Monoclinic Ni3PdPt4Ga4 from first principles

This crystal was modelled from PdPtSn (P21/m) by replacing 75% of the Pd by Ni in an ordered pattern, then replacing Sn by Ga.

Method
VASP relaxed the cell in r2SCAN, with PBE PAW potentials (Ni, Ga_d, Pd, Pt), a 450 eV cutoff, Gaussian smearing of 0.1 eV. That geometry also served for SOGGA (VASP). A copy was also relaxed with the machine-learned potential SevenNet-l3i5.

Computing times, on virtual CPUs of a shared Intel Xeon server
Method | k-points | One run
r2SCAN (VASP) | 6×6×5 | not given
r2SCAN (GPAW) | 6×6×5 | 7.6 min on 8 CPUs
SOGGA (VASP) | 6×6×5 | not given
SevenNet-l3i5 | n/a | under 1 s on 1 CPU
One run is the wall time to compute the 12-atom cell from scratch, at fixed geometry with those k-points, plus any analysis of its bands, orbitals and charges, which differs between methods.

The cell's proportions changed by 30% as it relaxed. The properties listed below are for a state with no moment on Ni. SOGGA is a GGA for solids, which keeps the gradient expansion to second order. The density of states is a broadened average over interpolated bands, and can be 20% or more from the value at the Fermi level itself.

Structure
The crystal is monoclinic (Cm). Its primitive cell in POSCAR format:
Ni3PdPt4Ga4
1.0
-3.7639 4.0678 0.3352
-3.7639 -4.0678 0.3352
2.2886 0 5.1849
Ni Pd Ga Pt
3 1 4 4
Direct
0.3911 0.6914 0.143
0.9414 0.1411 0.143
0.0516 0.8016 0.833
0.6172 0.3672 0.8936
0.5913 0.8215 0.8206
0.0715 0.3413 0.8206
0.9505 0.7005 0.1985
0.3923 0.1423 0.1672
0.2505 0.5009 0.4997
0.7509 0.0005 0.4997
0.2618 0.0118 0.5382
0.73 0.48 0.4427

Stability
At 0 K, SevenNet-l3i5 finds no imaginary vibration at the zone centre.

Properties
Method | Formation energy (eV/atom) | Volume per atom (Å³) | Bulk modulus (GPa) | Density of states within 0.4 eV of E_F (states/eV per atom)
r2SCAN | −0.425 | 13.75 | n/a | 0.55
SevenNet-l3i5 | −0.419 | 14.23 | 157 | n/a
SOGGA | n/a | n/a | n/a | 0.60

It has no band gap in r2SCAN, and the states at the Fermi level are mainly Ni d and Pt d.